Relaxed structures: GeSe2

In GeSe2, one Ge atom in 12 (site 2 of 2) was replaced by Be, Na or Rh. All runs used one cell of 36 atoms, in which the atoms and the lattice relaxed.

GeSe2 (Fdd2), relaxed in r2SCAN+rVV10:
{"group": "Fdd2", "cell": {"a": 12.401, "b": 23.67, "c": 7.141}, "sites": [["Ge", "8a", 0, 0, 0.0117], ["Ge", "16b", 0.1237, 0.1382, 0.9945], ["Se", "16b", 0.0491, 0.0746, 0.217], ["Se", "16b", 0.0578, 0.129, 0.685], ["Se", "16b", 0.087, 0.2305, 0.1004]]}

Be substituting for Ge (site 2 of 2) in GeSe2 (Fdd2), 1 in 12, relaxed in r2SCAN:
36
Lattice="-0.0381 -0.1436 8.877 -5.6487 -0.0853 4.4691 -0.0416 -23.49 0.4412" pbc="T T T"
Ge -0.549 -3.107 1.063
Ge -2.481 -5.972 2.242
Se -1.287 -20.618 2.925
Be -2.836 -2.433 3.3
Se -0.69 -2.888 3.351
Se -0.866 -10.208 3.598
Se -0.195 -13.642 3.765
Se -1.023 -6.324 4.052
Ge -1.826 -8.442 4.824
Se -4.191 -8.535 4.98
Se -3.803 -3.69 5.025
Ge -0.542 -11.859 5.287
Se -3.517 -19.524 5.944
Se -2.967 -16.028 6.008
Se -4.092 -23.341 6.589
Se -2.464 -12.291 6.605
Se -1.338 -8.519 7.127
Ge -4.622 -21.149 7.264
Ge -1.837 -14.465 7.357
Ge -3.243 -17.814 7.563
Se -0.324 -21.546 7.968
Se -1.408 -1.577 8.522
Se -5.219 -17.402 8.833
Se -1.349 -18.176 8.933
Se -1.647 -5.216 9.119
Se -4.017 -21.114 9.537
Ge -1.747 -20.456 9.5
Ge -4.644 -15.238 9.601
Se -2.34 -14.658 9.666
Se -3.345 -8.062 10.062
Se -4.26 -11.477 11.072
Se -3.619 -0.796 11.293
Ge -4.707 -9.219 11.613
Se -4.22 -4.436 11.638
Se -5.152 -14.99 11.906
Ge -5.195 -23.674 13.345

Be substituting for Ge (site 2 of 2) in GeSe2 (Fdd2), 1 in 12, relaxed in PBEsol:
36
Lattice="-0.0398 -0.164 8.6886 -5.6344 -0.1085 4.3752 -0.0963 -23.1977 0.4904" pbc="T T T"
Ge -0.606 -3.052 1.001
Ge -2.532 -5.881 2.116
Se -1.144 -20.191 3.132
Be -2.866 -2.441 3.245
Se -0.745 -2.975 3.312
Se -1.025 -10.137 3.383
Se -0.32 -13.537 3.619
Se -1.1 -6.173 3.961
Ge -5.143 -23.223 4.498
Ge -1.898 -8.339 4.644
Se -4.263 -8.405 4.865
Se -3.855 -3.697 4.903
Ge -0.62 -11.725 5.122
Se -2.909 -15.95 5.821
Se -3.274 -19.458 5.985
Se -2.504 -12.125 6.511
Se -4.169 -23.203 6.675
Se -1.413 -8.51 6.949
Ge -1.871 -14.32 7.175
Ge -4.515 -20.965 7.324
Ge -3.232 -17.633 7.493
Se -0.207 -21.158 7.972
Se -1.437 -1.463 8.345
Se -5.35 -17.262 8.529
Se -1.718 -5.141 8.793
Se -1.536 -17.795 9.148
Ge -4.731 -15.126 9.376
Ge -1.687 -20.142 9.51
Se -2.422 -14.533 9.475
Se -3.886 -21.014 9.594
Se -3.359 -8.019 9.767
Se -4.244 -11.392 10.706
Se -3.542 -0.777 11.073
Ge -4.746 -9.16 11.32
Se -4.282 -4.371 11.308
Se -5.17 -14.823 11.689

Rh substituting for Ge (site 2 of 2) in GeSe2 (Fdd2), 1 in 12, spin-polarized, relaxed in r2SCAN:
36
Lattice="-0.0378 -0.0311 7.2648 -6.2588 0.0441 3.6592 0.2398 -24.0051 0.0918" pbc="T T T"
Ge -1.488 -2.519 1.897
Ge -3.016 -6.146 2.098
Se -0.365 -10.239 2.172
Se -0.629 -20.872 2.295
Se -0.804 -6.535 2.865
Rh -4.514 -3.382 3.183
Ge -1.302 -8.705 3.72
Se -4.575 -5.696 3.799
Se -2.382 -16.251 3.941
Se -3.65 -19.776 3.958
Se -3.609 -9.095 4.14
Se -2.459 -2.617 4.075
Se -1.87 -12.548 4.714
Se -4.192 -23.493 4.834
Ge -3.016 -18.013 5.416
Ge -4.609 -21.282 5.536
Ge -1.423 -14.738 5.497
Se -5.542 -3.153 5.466
Se -0.507 -22.182 5.763
Se -5.457 -13.742 5.775
Se -0.568 -8.935 5.96
Se -1.024 -18.504 6.597
Se -5.033 -17.472 6.553
Ge 0.093 -24.032 7.141
Ge -1.475 -20.704 7.344
Ge -4.544 -15.301 7.329
Ge -6.087 -12.012 7.274
Se -3.771 -21.086 7.744
Se -2.242 -14.917 7.72
Se -3.64 -7.774 7.689
Se -2.187 -0.528 8.152
Se -3.336 -4.021 8.307
Se -4.119 -11.555 8.525
Ge -4.545 -9.346 9.214
Se -5.668 -1.633 9.196
Se -5.381 -15.089 9.544

Rh substituting for Ge (site 2 of 2) in GeSe2 (Fdd2), 1 in 12, spin-polarized, relaxed in PBEsol:
36
Lattice="-0.0458 -0.0379 7.0234 -6.2232 0.0449 3.5447 0.2579 -23.6241 0.1127" pbc="T T T"
Ge -1.525 -2.466 1.875
Ge -2.937 -6.04 2.012
Se -0.24 -10.007 2.062
Se -0.547 -20.521 2.307
Se -0.683 -6.311 2.737
Rh -4.529 -3.36 3.088
Ge -1.189 -8.478 3.617
Se -2.421 -15.964 3.73
Se -4.512 -5.655 3.731
Se -3.56 -19.527 3.757
Se -3.49 -8.894 4.091
Se -2.482 -2.622 4.052
Se -1.917 -12.267 4.534
Se -4.132 -23.232 4.654
Ge -3.008 -17.737 5.224
Ge -1.475 -14.463 5.317
Se -5.542 -3.162 5.329
Ge -4.521 -21.013 5.362
Se -0.483 -21.824 5.499
Se -5.447 -13.533 5.508
Se -0.496 -8.732 5.869
Se -5.063 -17.277 6.336
Se -1.005 -18.131 6.432
Ge -0.216 -0.061 6.788
Ge -6.039 -11.813 7.05
Ge -1.424 -20.359 7.119
Ge -4.568 -15.093 7.09
Se -3.57 -7.681 7.351
Se -2.28 -14.672 7.546
Se -3.695 -20.82 7.579
Se -3.371 -3.93 7.991
Se -2.235 -0.431 7.98
Se -4.1 -11.473 8.387
Se -5.797 -1.72 8.82
Ge -4.463 -9.211 8.939
Se -5.41 -14.855 9.304

Rh substituting for Ge (site 2 of 2) in GeSe2 (Fdd2), 1 in 12, spin-polarized, relaxed in r2SCAN+rVV10:
36
Lattice="-0.0343 -0.0374 7.0434 -6.2237 0.0488 3.5449 0.271 -23.7723 0.111" pbc="T T T"
Ge -1.511 -2.485 1.865
Ge -2.948 -6.072 2.038
Se -0.31 -10.112 2.075
Se -0.58 -20.679 2.272
Se -0.733 -6.399 2.824
Rh -4.514 -3.362 3.078
Ge -1.215 -8.582 3.646
Se -4.536 -5.665 3.722
Se -3.613 -19.587 3.761
Se -2.364 -16.069 3.765
Se -2.464 -2.628 4.039
Se -3.502 -9.001 4.11
Se -4.128 -23.3 4.641
Se -1.854 -12.371 4.607
Ge -2.99 -17.836 5.232
Se -5.527 -3.106 5.339
Ge -4.543 -21.098 5.352
Ge -1.429 -14.573 5.353
Se -0.514 -21.988 5.509
Se -5.417 -13.61 5.555
Se -0.476 -8.831 5.875
Se -0.98 -18.3 6.392
Se -5.019 -17.342 6.365
Ge -0.19 -0.049 6.792
Ge -1.432 -20.502 7.113
Ge -4.536 -15.17 7.127
Ge -6.022 -11.883 7.063
Se -3.55 -7.719 7.42
Se -3.71 -20.898 7.554
Se -2.252 -14.776 7.564
Se -2.214 -0.485 7.945
Se -3.296 -3.991 7.982
Se -4.04 -11.487 8.31
Se -5.712 -1.67 8.83
Ge -4.439 -9.272 8.975
Se -5.374 -14.951 9.331
